Relaxed structures: K2NiAs2

In K2NiAs2, a fraction x of the Ni atoms was replaced by Pd. Every composition used one cell of 10 atoms with 2 of these sites, and the atoms and the lattice relaxed.

K2NiAs2 (Cmcm), relaxed in PBEsol (VASP):
{"group": "Cmcm", "cell": {"a": 6.532, "b": 13.829, "c": 5.7}, "sites": [["As", "8g", 0.1863, 0.1009, 0.75], ["K", "4c", 0, 0.2071, 0.25], ["K", "4c", 0, 0.4102, 0.75], ["Ni", "4a", 0, 0, 0]]}

K2NiAs2 (Cmcm), relaxed in r2SCAN (VASP):
{"group": "Cmcm", "cell": {"a": 6.616, "b": 13.903, "c": 5.738}, "sites": [["As", "8g", 0.183, 0.1012, 0.75], ["K", "4c", 0, 0.2076, 0.25], ["K", "4c", 0, 0.4103, 0.75], ["Ni", "4a", 0, 0, 0]]}

K4NiPdAs4 (C2/m), relaxed in r2SCAN (VASP):
{"group": "C2/m", "cell": {"a": 14.177, "b": 6.568, "c": 5.871, "beta": 91.7}, "sites": [["As", "8j", 0.1065, 0.1839, 0.233], ["K", "4i", 0.0847, 0.5, 0.7465], ["K", "4i", 0.2071, 0, 0.7445], ["Ni", "2a", 0, 0, 0], ["Pd", "2c", 0, 0, 0.5]]}

K4NiPdAs4 (C2/m), relaxed in PBE (CP2K):
{"group": "C2/m", "cell": {"a": 14.328, "b": 6.625, "c": 5.966, "beta": 91.63}, "sites": [["As", "8j", 0.1062, 0.1846, 0.233], ["K", "4i", 0.0832, 0.5, 0.7475], ["K", "4i", 0.2072, 0, 0.7454], ["Ni", "2a", 0, 0, 0], ["Pd", "2c", 0, 0, 0.5]]}

K2PdAs2 (Cmcm), relaxed in PBEsol (VASP):
{"group": "Cmcm", "cell": {"a": 6.429, "b": 14.37, "c": 5.96}, "sites": [["As", "8g", 0.1885, 0.1114, 0.75], ["K", "4c", 0, 0.2052, 0.25], ["K", "4c", 0, 0.42, 0.75], ["Pd", "4a", 0, 0, 0]]}

K2PdAs2 (Cmcm), relaxed in r2SCAN (VASP):
{"group": "Cmcm", "cell": {"a": 6.521, "b": 14.416, "c": 6.012}, "sites": [["As", "8g", 0.1848, 0.1119, 0.75], ["K", "4c", 0, 0.2053, 0.25], ["K", "4c", 0, 0.4198, 0.75], ["Pd", "4a", 0, 0, 0]]}
